Crystal record: PdCuNiSn (Pmm2)

PdCuNiSn was derived from AgCuNiSn (Pmm2; itself made from Ag3Sn by substitution) by replacing Ag by Pd.

VASP relaxed the cell in PBEsol, with PBE PAW potentials (Ni, Cu, Pd, Sn_d), a 500 eV cutoff, Gaussian smearing of 0.1 eV. A copy was also relaxed with the machine-learned potential PET-OMat-S.

Computing times, on virtual CPUs of a shared server
Method | k-points | One run
PBEsol (VASP) | 9×7×8 | 3.6 min on 2 CPUs
PET-OMat-S | n/a | under 1 s on 1 CPU
One run is the wall time to compute the 8-atom cell from scratch, at fixed geometry with those k-points, plus any analysis of its bands, orbitals and charges, which differs between methods.

The density of states is a broadened average over interpolated bands, and can be 20% or more from the value at the Fermi level itself. The properties listed below are for a state with no moment on Ni.

The crystal is orthorhombic (Pmm2). Its primitive cell in extended XYZ format, in Å:
8
Lattice="4.3635 0 0 0 5.4309 0 0 0 4.7393" pbc="T T T"
Ni 2.182 0 3.125
Ni 0 2.715 1.556
Cu 2.182 1.369 0.77
Cu 2.182 4.062 0.77
Pd 0 1.359 4.002
Pd 0 4.072 4.002
Sn 0 0 1.625
Sn 2.182 2.715 3.108

Method | Formation energy (eV/atom) | Volume per atom (Å³) | Bulk modulus (GPa) | Density of states at E_F (states/eV per atom)
PBEsol | −0.239 | 14.04 | n/a | 0.50
PET-OMat-S | −0.198 | 14.66 | 140 | n/a

It has no band gap in PBEsol, and the states at the Fermi level are mainly Ni d and Pd d.

At 0 K, PET-OMat-S finds no imaginary vibration in a supercell of 64 atoms.